Relaxed structures: TiO2

Shear strain was applied to TiO2 between [001] and [010]. The strain is the decrease of the right angle between them, in hundredths of a radian. Only the atoms relaxed in the strained cells.

TiO2 (P21/c), +1.5% shear strain between [001] and [010], relaxed in r2SCAN (VASP):
{"group": "P-1", "cell": {"a": 4.81, "b": 4.877, "c": 5.038, "alpha": 89.14, "beta": 80.16, "gamma": 89.85}, "sites": [["O", "2i", 0.0646, 0.675, 0.6501], ["O", "2i", 0.0651, 0.825, 0.1502], ["O", "2i", 0.445, 0.2423, 0.5332], ["O", "2i", 0.4454, 0.2584, 0.0331], ["Ti", "2i", 0.2756, 0.9457, 0.7867], ["Ti", "2i", 0.279, 0.5513, 0.2873]]}

TiO2 (P21/c), +1.5% shear strain between [001] and [010], relaxed in PBE (Quantum ESPRESSO):
{"group": "P-1", "cell": {"a": 4.855, "b": 4.907, "c": 5.102, "alpha": 89.14, "beta": 79.79, "gamma": 89.85}, "sites": [["O", "2i", 0.0607, 0.6806, 0.6441], ["O", "2i", 0.0617, 0.8193, 0.1444], ["O", "2i", 0.4488, 0.242, 0.5427], ["O", "2i", 0.4501, 0.2591, 0.0432], ["Ti", "2i", 0.2733, 0.9407, 0.7825], ["Ti", "2i", 0.2785, 0.556, 0.2835]]}

TiO2 (P21/c), +3% shear strain between [001] and [010], relaxed in r2SCAN (VASP):
{"group": "P-1", "cell": {"a": 4.81, "b": 4.877, "c": 5.038, "alpha": 88.28, "beta": 80.16, "gamma": 89.7}, "sites": [["O", "2i", 0.0641, 0.6753, 0.65], ["O", "2i", 0.0652, 0.8246, 0.1501], ["O", "2i", 0.4451, 0.2426, 0.5339], ["O", "2i", 0.4457, 0.2587, 0.0337], ["Ti", "2i", 0.2738, 0.944, 0.7862], ["Ti", "2i", 0.2805, 0.55, 0.2873]]}

TiO2 (P21/c), +3% shear strain between [001] and [010], relaxed in PBE (Quantum ESPRESSO):
{"group": "P-1", "cell": {"a": 4.855, "b": 4.908, "c": 5.103, "alpha": 88.28, "beta": 79.78, "gamma": 89.7}, "sites": [["O", "2i", 0.0598, 0.6811, 0.6436], ["O", "2i", 0.0618, 0.8188, 0.1441], ["O", "2i", 0.4484, 0.2425, 0.5433], ["O", "2i", 0.4511, 0.2596, 0.0442], ["Ti", "2i", 0.2705, 0.9389, 0.7818], ["Ti", "2i", 0.2809, 0.5545, 0.2836]]}

TiO2 (P21/c), +4.5% shear strain between [001] and [010], relaxed in r2SCAN (VASP):
{"group": "P-1", "cell": {"a": 4.81, "b": 4.878, "c": 5.039, "alpha": 87.42, "beta": 80.15, "gamma": 89.55}, "sites": [["O", "2i", 0.0634, 0.6756, 0.6496], ["O", "2i", 0.0651, 0.8242, 0.1499], ["O", "2i", 0.4454, 0.2429, 0.5348], ["O", "2i", 0.4464, 0.2591, 0.0347], ["Ti", "2i", 0.2716, 0.9423, 0.7854], ["Ti", "2i", 0.2822, 0.5487, 0.2872]]}

TiO2 (P21/c), +4.5% shear strain between [001] and [010], relaxed in PBE (Quantum ESPRESSO):
{"group": "P-1", "cell": {"a": 4.855, "b": 4.908, "c": 5.103, "alpha": 87.42, "beta": 79.78, "gamma": 89.54}, "sites": [["O", "2i", 0.0588, 0.6815, 0.6431], ["O", "2i", 0.0618, 0.8182, 0.1439], ["O", "2i", 0.4483, 0.2429, 0.5441], ["O", "2i", 0.4524, 0.2602, 0.0455], ["Ti", "2i", 0.2676, 0.9372, 0.7808], ["Ti", "2i", 0.2831, 0.5531, 0.2836]]}
